Crystal record: Mg2CdZnTe2Se2 (Pmm2)

This crystal was built from Mg2CdZnTe4 (Pmm2; itself made from MgCdTe2 by substitution) by replacing 50% of the Te by Se in an ordered pattern.

We optimised the atoms and lattice with plane-wave r2SCAN in our DFT code, keeping the symmetry. We then ran G0W0@HSE06 (VASP) on the result. For comparison we relaxed it with PBEsol (our DFT code).

Computing times, on virtual CPUs of a shared AMD EPYC server
Method | k-points | One run
r2SCAN (our DFT code) | 6×3×4 | 68 s on 1 CPU
PBEsol (our DFT code) | 6×3×4 | 41 s on 1 CPU
r2SCAN+D3(BJ)-ATM (our DFT code) | 6×3×4 | 43 s on 1 CPU
r2SCAN0 (our DFT code) | 4×2×3 | 66 s on 2 CPUs
HSE06 (VASP) | 4×2×3 | not given
G0W0@HSE06 (VASP) | 3×2×2 | not given
evGW0@r2SCAN (VASP) | 3×2×2 | not given
One run is the wall time to compute the 8-atom cell from scratch, at fixed geometry with those k-points, plus any analysis of its bands, orbitals and charges, which differs between methods. Semilocal runs correct the energies, forces and stresses of r2SCAN0 (our DFT code) and HSE06 (VASP) for a coarse k-mesh, and a single run's time leaves them out.

The G0W0@HSE06 gap is rough, as its basis and k-mesh aren't fully converged. Spin-orbit coupling is left out of the properties listed below, though the crystal holds Te.

The crystal is orthorhombic (Pmm2). Its primitive cell in extended XYZ format, in Å:
8
Lattice="0 4.3436 0 8.7808 0 0 0 0 -6.1322" pbc="T T T"
Mg 2.129 2.172 -3.213
Mg 6.652 2.172 -3.213
Zn 0 0 -6.039
Cd 4.39 0 -6.028
Se 0 2.172 -4.709
Se 4.39 2.172 -4.467
Te 2.092 0 -1.496
Te 6.689 0 -1.496

At 0 K, r2SCAN finds no imaginary vibration at the zone centre. Its r2SCAN energy of mixing from Mg2CdZnTe4 and Mg2CdZnSe4 in the Pmm2 structure is +21 meV/atom.

Property | r2SCAN | G0W0@HSE06 | PBEsol
Band gap (eV) | 1.79 | 2.72 | 1.18
Formation energy (eV/atom) | −0.942 | n/a | −0.732
Volume per atom (Å³) | 29.24 | n/a | 28.73
Mean static permittivity | 8.8 | n/a | n/a
Bulk modulus (GPa) | n/a | n/a | 45
Harmonic-mean electron mass (m_e) | 0.170 | n/a | 0.129

In r2SCAN the gap is direct; the valence edge is mainly Te p and Se p. The self-consistent evGW0@r2SCAN in the program VASP gives a band gap of 2.69 eV.